Relaxed structures: TlBiSe2

One point defect at a time was put into TlBiSe2: Bi-on-Tl antisite; Bi interstitial. The perfect cell has 28 atoms. Its lattice was held, and the atoms relaxed.

A neutral Bi-on-Tl antisite in TlBiSe2 (R-3m), 28-atom cell, relaxed in PBE (VASP):
{"group": "R-3", "cell": {"a": 11.421, "c": 22.911}, "sites": [["Bi", "3a", 0, 0, 0], ["Bi", "3b", 0, 0, 0.5], ["Bi", "18f", 0.0506, 0.8132, 0.6658], ["Se", "6c", 0, 0, 0.2618], ["Se", "18f", 0.0398, 0.8191, 0.4101], ["Se", "18f", 0.0487, 0.8094, 0.928], ["Tl", "18f", 0.048, 0.811, 0.1667]]}

A neutral Bi interstitial in TlBiSe2 (R-3m), 28-atom cell, relaxed in PBE (VASP):
{"group": "R3", "cell": {"a": 11.421, "c": 22.911}, "sites": [["Bi", "3a", 0, 0, 0.7894], ["Bi", "3a", 0, 0, 0.9256], ["Bi", "9b", 0.0387, 0.8084, 0.5224], ["Bi", "9b", 0.1418, 0.4365, 0.8593], ["Se", "3a", 0, 0, 0.1211], ["Se", "3a", 0, 0, 0.5939], ["Se", "9b", 0.0382, 0.8016, 0.2652], ["Se", "9b", 0.0589, 0.6031, 0.4502], ["Se", "9b", 0.1225, 0.3922, 0.5982], ["Se", "9b", 0.1349, 0.4301, 0.1165], ["Tl", "3a", 0, 0, 0.3575], ["Tl", "9b", 0.066, 0.8203, 0.0275], ["Tl", "9b", 0.1536, 0.421, 0.3541]]}
